Relaxed structures: VNiAs

In VNiAs, every As atom was replaced by Sb or Bi. Each began in the structure of VNiAs, and the atoms and the lattice relaxed within its symmetry.

VNiAs (Pnma), relaxed in PBEsol:
{"group": "Pnma", "cell": {"a": 6.009, "b": 3.568, "c": 7.041}, "sites": [["As", "4c", 0.2314, 0.75, 0.6309], ["Ni", "4c", 0.147, 0.25, 0.4373], ["V", "4c", 0.0274, 0.25, 0.8396]]}

VNiSb (started in P63/mmc), spin-polarized, relaxed in r2SCAN (doubtful):
{"group": "Cmcm", "cell": {"a": 4.341, "b": 7.518, "c": 5.501}, "sites": [["Ni", "4c", 0, 0.1667, 0.75], ["Sb", "4c", 0, 0.1666, 0.25], ["V", "4b", 0, 0.5, 0]]}

VNiBi (started in P63/mmc), spin-polarized, not the ground state, relaxed in r2SCAN (doubtful):
{"group": "Cmcm", "cell": {"a": 4.499, "b": 7.785, "c": 5.82}, "sites": [["Bi", "4c", 0, 0.1667, 0.25], ["Ni", "4c", 0, 0.1668, 0.75], ["V", "4b", 0, 0.5, 0]]}

VNiSb (Pnma), held on the lattice of VNiAs, relaxed in PBEsol:
{"group": "Pnma", "cell": {"a": 6.009, "b": 3.568, "c": 7.041}, "sites": [["Ni", "4c", 0.1464, 0.25, 0.4406], ["Sb", "4c", 0.2353, 0.75, 0.6322], ["V", "4c", 0.0291, 0.25, 0.8337]]}

VNiSb (Pnma), held on the lattice of VNiAs, relaxed in r2SCAN:
{"group": "Pnma", "cell": {"a": 6.162, "b": 3.523, "c": 7.097}, "sites": [["Ni", "4c", 0.1426, 0.25, 0.4484], ["Sb", "4c", 0.2246, 0.75, 0.6479], ["V", "4c", 0.0291, 0.25, 0.8581]]}
